Crystal record: Nb2MoW3Cr2N4 (I4mm)

Nb2MoW3Cr2N4 was modelled from TaMo2CrN2 (P4mm; itself made from TaMoN by substitution) by replacing Ta by Nb, then replacing 75% of the Mo by W in an ordered pattern.

Method
The geometry is from PBEsol (VASP, 520 eV cutoff) under symmetry constraints. Values from the machine-learned potential SevenNet-l3i5 and r2SCAN (VASP) follow a separate relaxation.

Computing times, on virtual CPUs of a shared AMD EPYC server
Method | k-points | One run
PBEsol (VASP) | 7×7×7 | not given
r2SCAN (VASP) | 7×7×7 | not given
SCAN+rVV10 (VASP) | 7×7×7 | not given
SevenNet-l3i5 | n/a | 1.3 s on 1 CPU
PBEsol+DMFT (w2dynamics) | 8×8×8 | 19 min on 16 CPUs
One run is the wall time to compute the 12-atom cell from scratch, at fixed geometry with those k-points, plus any analysis of its bands, orbitals and charges, which differs between methods. DMFT's k-points and times are for primitive cells, which can have fewer atoms, and one run covers its bands and all the iterations of its loop.

The density of states is a broadened average over interpolated bands, and can be 20% or more from the value at the Fermi level itself. The spins were started parallel, and another order may lie lower. The k-mesh alone can make changes of about 3% in the density of states, so its trend here is hardly resolved.

Structure
The crystal is tetragonal (I4mm). Its primitive cell in fractional coordinates:
a, b, c = 4.295, 4.295, 8.18 Å; α, β, γ = 105.22°, 105.22°, 90°
N 0.19 0.19 0.38
N 0.6897 0.6897 0.3795
N 0.315 0.815 0.6301
N 0.815 0.315 0.6301
Cr 0.3285 0.3285 0.657
Cr 0.8271 0.8271 0.6542
W 0.446 0.946 0.892
W 0.946 0.446 0.892
W 0.0477 0.0477 0.0955
Mo 0.5479 0.5479 0.0958
Nb 0.1735 0.6735 0.3469
Nb 0.6735 0.1735 0.3469

Properties
Property | PBEsol | SevenNet-l3i5 | r2SCAN
Formation energy (eV/atom) | −0.579 | −0.473 | −0.600
Spin moment per atom (μB) | 0.26 | n/a | 0.32
Volume per atom (Å³) | 11.67 | 12.05 | 12.02
Density of states within 0.4 eV of E_F (states/eV per atom) | 0.50 | n/a | 0.40

It has no band gap in PBEsol, and the states at the Fermi level are mainly Cr d and W d. Dynamical mean-field theory (PBEsol+DMFT in w2dynamics; U = 5.7 eV and J = 0.7 eV on Cr d; U = 3.7 eV and J = 0.53 eV on Mo d; U = 3.1 eV and J = 0.48 eV on Nb d; a static U of 6 eV on N p) describes the paramagnet at 600 K. Such results depend on U and J, and some true Mott insulators stay metals. The paramagnet is a bad metal, in which d electrons of Cr scatter too strongly to form quasiparticles, so it has no mass enhancement. It has unscreened d moments of up to 1.8 μB.

Stability
At 0 K, SevenNet-l3i5 finds it unstable, with imaginary vibration at the zone centre (down to 310i cm⁻¹). Its PBEsol energy of mixing from NbMo2CrN2 and NbW2CrN2 in the P4mm structure is −4 meV/atom.